Relaxed structures: InGa

In InGa, one Ga atom in 16 was replaced by Al or Zn. All runs used one cell of 32 atoms, in which the atoms and the lattice relaxed.

Al substituting for Ga in InGa (Pm-3m), 1 in 16, relaxed in PBEsol:
{"group": "Fm-3m", "cell": {"a": 14.116}, "sites": [["Al", "4b", 0, 0, 0.5], ["Ga", "4a", 0, 0, 0], ["Ga", "8c", 0.25, 0.25, 0.25], ["Ga", "24d", 0, 0.25, 0.25], ["Ga", "24e", 0, 0, 0.2491], ["In", "32f", 0.1244, 0.1244, 0.3756], ["In", "32f", 0.1251, 0.1251, 0.1251]]}

Zn substituting for Ga in InGa (Pm-3m), 1 in 16, relaxed in PBEsol:
{"group": "Fm-3m", "cell": {"a": 14.101}, "sites": [["Ga", "4a", 0, 0, 0], ["Ga", "8c", 0.25, 0.25, 0.25], ["Ga", "24d", 0, 0.25, 0.25], ["Ga", "24e", 0, 0, 0.2469], ["In", "32f", 0.1224, 0.1224, 0.3776], ["In", "32f", 0.126, 0.126, 0.126], ["Zn", "4b", 0, 0, 0.5]]}
